Computed properties of Sc6Sb5Se (C2/m)

The starting structure is a calculated one from the Alexandria database (agm006122612).

How was it computed?
We optimised the atoms and lattice with plane-wave r2SCAN in our DFT code, keeping the symmetry. We then ran the hybrid HSE06 (our DFT code) on the result. For comparison we relaxed it with PBEsol (our DFT code) and the machine-learned potential PET-OMAD-S.

Computing times, on virtual CPUs of a shared Intel Xeon server
Method | k-points | One run
r2SCAN (our DFT code) | 6×6×5 | 3.8 min on 2 CPUs
r2SCAN (VASP) | 6×6×5 | not given
PBEsol (our DFT code) | 6×6×5 | 2.4 min on 2 CPUs
r2SCAN+D3(BJ)-ATM (our DFT code) | 6×6×5 | 3 min on 1 CPU
HSE06 (our DFT code) | 6×6×5 | 2.7 min on 12 CPUs
PET-OMAD-S | n/a | under 1 s on 1 CPU
One run is the wall time to compute the 12-atom cell from scratch, at fixed geometry with those k-points, plus any analysis of its bands, orbitals and charges, which differs between methods.

HSE06 tends to make a metal's bands too wide and its moments too large, so a GGA is often nearer to measurement. The density of states is a broadened average over interpolated bands, and can be 20% or more from the value at the Fermi level itself.

Where are the atoms?
{"space_group": "C2/m (No. 12)", "abc_angstrom": [7.128, 12.334, 7.125], "angles": [90, 109.5, 90], "sites": [["Sc", "4i", 0.7438, 0, 0.2498], ["Sc", "8j", 0.2549, 0.1636, 0.2547], ["Se", "2d", 0, 0.5, 0.5], ["Sb", "2a", 0, 0, 0], ["Sb", "4g", 0, 0.3307, 0], ["Sb", "4h", 0, 0.166, 0.5]]}

What does the calculation predict?
Property | r2SCAN | HSE06 | PBEsol | PET-OMAD-S
Formation energy (eV/atom) | −1.258 | n/a | −1.108 | −1.122
Volume per atom (Å³) | 24.60 | n/a | 23.64 | 23.65
Bulk modulus (GPa) | n/a | n/a | 74 | 69
Density of states within 0.4 eV of E_F (states/eV per atom) | 0.26 | 0.20 | 0.28 | n/a
Shear modulus (GPa) | n/a | n/a | 41 | 39
Debye temperature from elasticity (K) | n/a | n/a | 312 | 306

It has no band gap in r2SCAN, and the states at the Fermi level are mainly Sc d. It has none in HSE06 either.

What is known of its stability?
At 0 K, PBEsol finds no imaginary vibration at the zone centre.